Relaxed structures: Sn5Ge7

In Sn5Ge7, one Sn atom in 10 (site 2 of 5) was replaced by In, Sb or Tl. All runs used one cell of 24 atoms, in which the atoms and the lattice relaxed.

Sn5Ge7 (Cm), relaxed in r2SCAN:
{"group": "Cm", "cell": {"a": 22.189, "b": 4.266, "c": 7.036, "beta": 90.07}, "sites": [["Ge", "2a", 0.0505, 0.5, 0.5735], ["Ge", "2a", 0.0534, 0.5, 0.9318], ["Ge", "2a", 0.1037, 0, 0.0484], ["Ge", "2a", 0.2783, 0.5, 0.0775], ["Ge", "2a", 0.2805, 0.5, 0.4261], ["Ge", "2a", 0.4498, 0, 0.429], ["Ge", "2a", 0.4511, 0, 0.0747], ["Sn", "2a", 0.104, 0, 0.4303], ["Sn", "2a", 0.2203, 0, 0.9523], ["Sn", "2a", 0.2247, 0, 0.5529], ["Sn", "2a", 0.3916, 0.5, 0.9529], ["Sn", "2a", 0.3921, 0.5, 0.5506]]}

Sn5Ge7 (Cm), relaxed in PBEsol:
{"group": "Cm", "cell": {"a": 22.172, "b": 4.257, "c": 7.009, "beta": 90.08}, "sites": [["Ge", "2a", 0.0506, 0.5, 0.5741], ["Ge", "2a", 0.0536, 0.5, 0.9322], ["Ge", "2a", 0.1037, 0, 0.0477], ["Ge", "2a", 0.2784, 0.5, 0.0767], ["Ge", "2a", 0.2804, 0.5, 0.4265], ["Ge", "2a", 0.45, 0, 0.4293], ["Ge", "2a", 0.4513, 0, 0.0744], ["Sn", "2a", 0.104, 0, 0.4301], ["Sn", "2a", 0.2201, 0, 0.9526], ["Sn", "2a", 0.2245, 0, 0.5526], ["Sn", "2a", 0.3916, 0.5, 0.9532], ["Sn", "2a", 0.392, 0.5, 0.5506]]}

In substituting for Sn (site 2 of 5) in Sn5Ge7 (Cm), 1 in 10, relaxed in r2SCAN:
24
Lattice="0.0056 -4.2458 7.0659 -0.0098 -4.2452 -7.0655 11.0853 2.1282 0.0123" pbc="T T T"
Ge 4.86 -4.219 -4.054
Sn 8.738 -2.115 -4.028
Sn 2.398 -4.26 -3.177
In 6.101 -2.121 -3.141
Ge 9.953 -4.222 -2.998
Ge 9.968 -0.016 -3.001
Ge 9.897 -4.232 -0.476
Ge 9.896 -0.005 -0.48
Sn 6.214 -2.12 -0.379
Sn 6.189 -6.366 -0.329
Sn 2.418 -4.247 -0.342
Sn 2.42 0.002 -0.341
Ge 8.795 -6.363 0.358
Ge 8.778 -2.118 0.388
Ge 1.082 -6.367 0.537
Ge 1.08 -2.122 0.526
Ge 4.917 -4.214 0.578
Ge 4.919 -0.024 0.58
Ge 1.117 -6.362 3.028
Ge 4.874 -4.263 3.009
Ge 1.093 -2.126 3.014
Sn 8.775 -2.12 3.073
Sn 2.415 -4.231 3.891
Sn 6.075 -2.12 3.918

In substituting for Sn (site 2 of 5) in Sn5Ge7 (Cm), 1 in 10, relaxed in PBEsol:
24
Lattice="0.0057 -4.2351 7.0444 -0.0111 -4.2343 -7.0439 11.0561 2.1243 0.0133" pbc="T T T"
Ge 4.849 -4.201 -4.037
Sn 8.713 -2.108 -4.021
Sn 2.39 -4.25 -3.167
In 6.092 -2.115 -3.13
Ge 9.92 -4.208 -2.984
Ge 9.938 -0.018 -2.988
Ge 9.867 -4.219 -0.473
Ge 9.865 -0.005 -0.477
Sn 6.202 -2.114 -0.378
Sn 6.172 -6.349 -0.329
Sn 2.411 -4.237 -0.341
Sn 2.415 0.002 -0.341
Ge 8.769 -6.346 0.352
Ge 8.755 -2.111 0.391
Ge 1.077 -6.351 0.535
Ge 1.076 -2.116 0.521
Ge 4.904 -4.202 0.574
Ge 4.908 -0.024 0.575
Ge 1.113 -6.345 3.022
Ge 4.865 -4.257 3.004
Ge 1.088 -2.121 3.005
Sn 8.751 -2.115 3.068
Sn 2.41 -4.219 3.88
Sn 6.059 -2.113 3.905

Sb substituting for Sn (site 2 of 5) in Sn5Ge7 (Cm), 1 in 10, relaxed in r2SCAN:
24
Lattice="0.0011 -4.3282 7.0127 -0.0031 -4.3266 -7.0118 11.0399 2.1663 0.0031" pbc="T T T"
Ge 4.84 -4.375 -4.032
Sn 8.807 -2.161 -3.986
Sn 2.359 -4.317 -3.144
Sb 6.059 -2.161 -3.142
Ge 9.917 -4.348 -2.977
Ge 9.91 0.026 -2.973
Ge 9.835 -4.338 -0.465
Ge 9.837 0.015 -0.46
Sn 6.19 -6.489 -0.299
Sn 2.359 -4.325 -0.317
Sn 6.194 -2.165 -0.269
Sn 2.364 -0.003 -0.327
Ge 8.779 -6.487 0.342
Ge 8.808 -2.162 0.3
Ge 1.075 -6.495 0.508
Ge 4.887 -4.336 0.519
Ge 1.077 -2.159 0.517
Ge 4.891 0.011 0.514
Ge 1.1 -6.501 2.999
Ge 4.835 -4.277 2.984
Ge 1.119 -2.154 3.007
Sn 8.761 -2.162 2.989
Sn 2.345 -4.337 3.857
Sn 6.109 -2.163 3.905

Sb substituting for Sn (site 2 of 5) in Sn5Ge7 (Cm), 1 in 10, relaxed in PBEsol:
24
Lattice="0.0003 -4.3157 6.9902 -0.0029 -4.3147 -6.9896 11.0135 2.161 0.0024" pbc="T T T"
Ge 4.828 -4.361 -4.019
Sn 8.789 -2.154 -3.969
Sn 2.354 -4.302 -3.13
Sb 6.049 -2.155 -3.134
Ge 9.891 -4.339 -2.967
Ge 9.88 0.032 -2.962
Ge 9.808 -4.329 -0.465
Ge 9.812 0.019 -0.459
Sn 6.18 -6.469 -0.296
Sn 2.35 -4.312 -0.311
Sn 6.178 -2.158 -0.267
Sn 2.357 -0.004 -0.325
Ge 8.761 -6.468 0.344
Ge 8.788 -2.156 0.285
Ge 1.07 -6.478 0.504
Ge 4.874 -4.326 0.513
Ge 1.073 -2.152 0.518
Ge 4.879 0.014 0.505
Ge 1.092 -6.486 2.99
Ge 4.821 -4.266 2.977
Sn 8.741 -2.154 2.966
Ge 1.119 -2.145 3.002
Sn 2.335 -4.329 3.844
Sn 6.101 -2.157 3.892

Tl substituting for Sn (site 2 of 5) in Sn5Ge7 (Cm), 1 in 10, relaxed in r2SCAN:
24
Lattice="0.006 -4.2507 7.0766 -0.0105 -4.2495 -7.0759 11.1026 2.1309 0.013" pbc="T T T"
Ge 4.85 -4.239 -4.067
Sn 8.779 -2.115 -4.046
Sn 2.39 -4.264 -3.183
Tl 6.126 -2.125 -3.127
Ge 9.968 -4.228 -3.001
Ge 9.989 -0.013 -3.005
Ge 9.914 -4.235 -0.478
Ge 9.914 -0.005 -0.482
Sn 6.2 -6.373 -0.324
Sn 2.415 -4.25 -0.346
Sn 6.229 -2.122 -0.345
Sn 2.418 0 -0.346
Ge 8.811 -6.37 0.351
Ge 8.8 -2.119 0.393
Ge 1.085 -6.374 0.533
Ge 1.082 -2.124 0.526
Ge 4.915 -4.223 0.576
Ge 4.918 -0.02 0.578
Ge 1.121 -6.369 3.028
Ge 4.867 -4.254 3.006
Ge 1.093 -2.13 3.017
Sn 8.792 -2.123 3.081
Sn 2.411 -4.237 3.896
Sn 6.09 -2.122 3.928

Tl substituting for Sn (site 2 of 5) in Sn5Ge7 (Cm), 1 in 10, relaxed in PBEsol:
24
Lattice="0.006 -4.2406 7.0545 -0.0114 -4.2394 -7.0538 11.0737 2.1269 0.0137" pbc="T T T"
Ge 4.839 -4.222 -4.049
Sn 8.755 -2.109 -4.039
Sn 2.382 -4.257 -3.173
Tl 6.116 -2.119 -3.118
Ge 9.935 -4.215 -2.986
Ge 9.959 -0.014 -2.992
Ge 9.885 -4.223 -0.474
Ge 9.884 -0.006 -0.48
Sn 6.184 -6.357 -0.325
Sn 2.408 -4.241 -0.345
Sn 6.218 -2.116 -0.344
Sn 2.413 0.001 -0.345
Ge 8.787 -6.354 0.344
Ge 8.779 -2.113 0.396
Ge 1.081 -6.359 0.533
Ge 1.078 -2.118 0.522
Ge 4.903 -4.211 0.57
Ge 4.906 -0.02 0.573
Ge 1.118 -6.352 3.022
Ge 4.858 -4.249 3.001
Ge 1.085 -2.126 3.008
Sn 8.768 -2.117 3.076
Sn 2.406 -4.224 3.884
Sn 6.074 -2.116 3.914
